LaMnTiPb2 (I-4m2)

LaMnTiPb2 was derived from LaMnTiGe2 (I-4m2) by replacing Ge by Pb.

Method
PBEsol: plane-wave DFT (VASP), gave the structure
MACE-MPA-0: machine-learned potential, relaxed for itself

Computing times, on virtual CPUs of a shared AMD EPYC server
Method | k-points | One run
PBEsol (VASP) | 9×9×9 | not given
r2SCAN (our DFT code) | 9×9×9 | 1.9 min on 1 CPU
MS-PBEl (VASP) | 9×9×9 | not given
MACE-MPA-0 | n/a | under 1 s on 1 CPU
PBEsol+DMFT (w2dynamics) | 8×8×8 | not given
One run is the wall time to compute the 5-atom cell from scratch, at fixed geometry with those k-points, plus any analysis of its bands, orbitals and charges, which differs between methods. DMFT's k-points and times are for primitive cells, which can have fewer atoms, and one run covers its bands and all the iterations of its loop.

A machine-learned potential finds that this structure, once disturbed, distorts and gains at least 11 meV per atom. The formation energy's elemental references include antiferromagnetic fcc Mn. Bulk LaMnTiPb2 was computed with parallel spins. At its relaxed geometry under PBEsol, one antiparallel start ends about 15 meV per magnetic atom lower, so the moment, gap and stability given are not the ground state's.

Structure
The crystal is tetragonal (I-4m2). Its primitive cell in POSCAR format:
LaMnTiPb2
1.0
0 -4.3247 0
-4.3247 0 0
2.1623 -2.1623 -6.4088
Ti Mn Pb La
1 1 2 1
Direct
0.25 0.25 0.5
0.75 0.75 0.5
0.3829 0.6171 0.2341
0.6171 0.3829 0.7659
0 0 0

Properties
Formation energy (eV/atom): MACE-MPA-0 gives −0.086
Volume per atom (Å³): MACE-MPA-0 gives 25.41
Bulk modulus (GPa): MACE-MPA-0 gives 60

The hybrid HSE06 in our DFT code has no result, as its electronic state failed the program's own checks. Dynamical mean-field theory (PBEsol+DMFT in w2dynamics; U = 6 eV and J = 0.76 eV on Mn d; U = 3.7 eV and J = 0.57 eV on Ti d; no 4f states) describes the paramagnet at 600 K. Such results depend on U and J. The paramagnet is a bad metal, in which d electrons of Mn scatter too strongly to form quasiparticles, so it has no mass enhancement. It has unscreened d moments of up to 3.4 μB.

Stability
At 0 K, LDA in our DFT code finds a vibration that is very soft or unstable, though r2SCAN in our DFT code finds no imaginary vibration at the zone centre.